Relaxed structures: CaY2HfAs4

In CaY2HfAs4, one Ca atom in 4 was replaced by La or Bi. All runs used one cell of 32 atoms, in which the atoms and the lattice relaxed.

CaY2HfAs4 (P2/m), relaxed in HISS:
{"group": "P2/m", "cell": {"a": 6.964, "b": 4.043, "c": 7.05, "beta": 108.96}, "sites": [["As", "2m", 0.2372, 0, 0.7349], ["As", "2n", 0.2454, 0.5, 0.2626], ["Ca", "1a", 0, 0, 0], ["Hf", "1f", 0, 0.5, 0.5], ["Y", "1e", 0.5, 0.5, 0], ["Y", "1g", 0.5, 0, 0.5]]}

La substituting for Ca in CaY2HfAs4 (P2/m), 1 in 4, relaxed in r2SCAN:
{"group": "C2/m", "cell": {"a": 14.012, "b": 16.223, "c": 8.171, "beta": 125.04}, "sites": [["As", "4i", 0.2452, 0.5, 0.7315], ["As", "4i", 0.2492, 0, 0.7349], ["As", "8j", 0.0082, 0.1268, 0.2652], ["As", "8j", 0.0087, 0.3754, 0.2616], ["As", "8j", 0.2489, 0.2502, 0.7348], ["Ca", "2b", 0, 0.5, 0], ["Ca", "4g", 0, 0.2509, 0], ["Hf", "8j", 0.2478, 0.3742, 0.4957], ["La", "2a", 0, 0, 0], ["Y", "2c", 0, 0, 0.5], ["Y", "2d", 0, 0.5, 0.5], ["Y", "4h", 0, 0.2522, 0.5], ["Y", "8j", 0.2479, 0.3743, 0.0002]]}

La substituting for Ca in CaY2HfAs4 (P2/m), 1 in 4, relaxed in PBEsol:
{"group": "C2/m", "cell": {"a": 13.837, "b": 16.015, "c": 8.073, "beta": 124.98}, "sites": [["As", "4i", 0.2454, 0.5, 0.7322], ["As", "4i", 0.2495, 0, 0.7358], ["As", "8j", 0.0078, 0.1271, 0.2646], ["As", "8j", 0.0082, 0.3756, 0.2603], ["As", "8j", 0.2492, 0.2503, 0.7358], ["Ca", "2b", 0, 0.5, 0], ["Ca", "4g", 0, 0.2509, 0], ["Hf", "8j", 0.2484, 0.3744, 0.4967], ["La", "2a", 0, 0, 0], ["Y", "2c", 0, 0, 0.5], ["Y", "2d", 0, 0.5, 0.5], ["Y", "4h", 0, 0.2526, 0.5], ["Y", "8j", 0.2483, 0.3744, 0.0002]]}

La substituting for Ca in CaY2HfAs4 (P2/m), 1 in 4, relaxed in HSE06:
{"group": "C2/m", "cell": {"a": 13.994, "b": 16.202, "c": 8.163, "beta": 125.04}, "sites": [["As", "4i", 0.2453, 0.5, 0.7321], ["As", "4i", 0.249, 0, 0.7351], ["As", "8j", 0.008, 0.1268, 0.265], ["As", "8j", 0.0085, 0.3754, 0.2617], ["As", "8j", 0.2488, 0.2502, 0.7351], ["Ca", "2b", 0, 0.5, 0], ["Ca", "4g", 0, 0.2509, 0], ["Hf", "8j", 0.248, 0.3743, 0.4961], ["La", "2a", 0, 0, 0], ["Y", "2c", 0, 0, 0.5], ["Y", "2d", 0, 0.5, 0.5], ["Y", "4h", 0, 0.2522, 0.5], ["Y", "8j", 0.248, 0.3744, 0.0003]]}

La substituting for Ca in CaY2HfAs4 (P2/m), 1 in 4, relaxed in HISS:
{"group": "C2/m", "cell": {"a": 13.99, "b": 16.2, "c": 8.161, "beta": 125.05}, "sites": [["As", "4i", 0.2452, 0.5, 0.7318], ["As", "4i", 0.2489, 0, 0.7347], ["As", "8j", 0.0081, 0.1267, 0.2653], ["As", "8j", 0.0087, 0.3754, 0.2621], ["As", "8j", 0.2487, 0.2502, 0.7347], ["Ca", "2b", 0, 0.5, 0], ["Ca", "4g", 0, 0.2509, 0], ["Hf", "8j", 0.2478, 0.3742, 0.4958], ["La", "2a", 0, 0, 0], ["Y", "2c", 0, 0, 0.5], ["Y", "2d", 0, 0.5, 0.5], ["Y", "4h", 0, 0.2521, 0.5], ["Y", "8j", 0.2479, 0.3743, 0.0003]]}

Bi substituting for Ca in CaY2HfAs4 (P2/m), 1 in 4, relaxed in r2SCAN:
{"group": "C2/m", "cell": {"a": 13.974, "b": 16.194, "c": 8.152, "beta": 124.96}, "sites": [["As", "4i", 0.2491, 0, 0.7357], ["As", "4i", 0.2492, 0.5, 0.7342], ["As", "8j", 0.0083, 0.3751, 0.2622], ["As", "8j", 0.0088, 0.1252, 0.2623], ["As", "8j", 0.2489, 0.2503, 0.7352], ["Bi", "2a", 0, 0, 0], ["Ca", "2b", 0, 0.5, 0], ["Ca", "4g", 0, 0.2504, 0], ["Hf", "8j", 0.2473, 0.374, 0.4944], ["Y", "2c", 0, 0, 0.5], ["Y", "2d", 0, 0.5, 0.5], ["Y", "4h", 0, 0.2511, 0.5], ["Y", "8j", 0.2485, 0.3745, 0.0004]]}

Bi substituting for Ca in CaY2HfAs4 (P2/m), 1 in 4, relaxed in PBEsol:
{"group": "C2/m", "cell": {"a": 13.804, "b": 15.997, "c": 8.061, "beta": 124.88}, "sites": [["As", "4i", 0.2488, 0.5, 0.734], ["As", "4i", 0.2493, 0, 0.7366], ["As", "8j", 0.0077, 0.3752, 0.2609], ["As", "8j", 0.0086, 0.1257, 0.2623], ["As", "8j", 0.2493, 0.2505, 0.7364], ["Bi", "2a", 0, 0, 0], ["Ca", "2b", 0, 0.5, 0], ["Ca", "4g", 0, 0.2505, 0], ["Hf", "8j", 0.2475, 0.374, 0.4944], ["Y", "2c", 0, 0, 0.5], ["Y", "2d", 0, 0.5, 0.5], ["Y", "4h", 0, 0.2515, 0.5], ["Y", "8j", 0.2489, 0.3745, 0.0006]]}

Bi substituting for Ca in CaY2HfAs4 (P2/m), 1 in 4, relaxed in HSE06:
{"group": "C2/m", "cell": {"a": 13.958, "b": 16.177, "c": 8.144, "beta": 124.96}, "sites": [["As", "4i", 0.249, 0, 0.7359], ["As", "4i", 0.2495, 0.5, 0.735], ["As", "8j", 0.0081, 0.3751, 0.2624], ["As", "8j", 0.0086, 0.125, 0.2618], ["As", "8j", 0.2487, 0.2503, 0.7354], ["Bi", "2a", 0, 0, 0], ["Ca", "2b", 0, 0.5, 0], ["Ca", "4g", 0, 0.2505, 0], ["Hf", "8j", 0.2475, 0.3741, 0.4948], ["Y", "2c", 0, 0, 0.5], ["Y", "2d", 0, 0.5, 0.5], ["Y", "4h", 0, 0.251, 0.5], ["Y", "8j", 0.2486, 0.3745, 0.0004]]}

Bi substituting for Ca in CaY2HfAs4 (P2/m), 1 in 4, relaxed in HISS:
{"group": "C2/m", "cell": {"a": 13.951, "b": 16.168, "c": 8.139, "beta": 124.99}, "sites": [["As", "4i", 0.249, 0, 0.7355], ["As", "4i", 0.2499, 0.5, 0.7352], ["As", "8j", 0.0082, 0.375, 0.2628], ["As", "8j", 0.0087, 0.1247, 0.2616], ["As", "8j", 0.2486, 0.2502, 0.735], ["Bi", "2a", 0, 0, 0], ["Ca", "2b", 0, 0.5, 0], ["Ca", "4g", 0, 0.2505, 0], ["Hf", "8j", 0.2476, 0.3741, 0.495], ["Y", "2c", 0, 0, 0.5], ["Y", "2d", 0, 0.5, 0.5], ["Y", "4h", 0, 0.251, 0.5], ["Y", "8j", 0.2485, 0.3745, 0.0004]]}
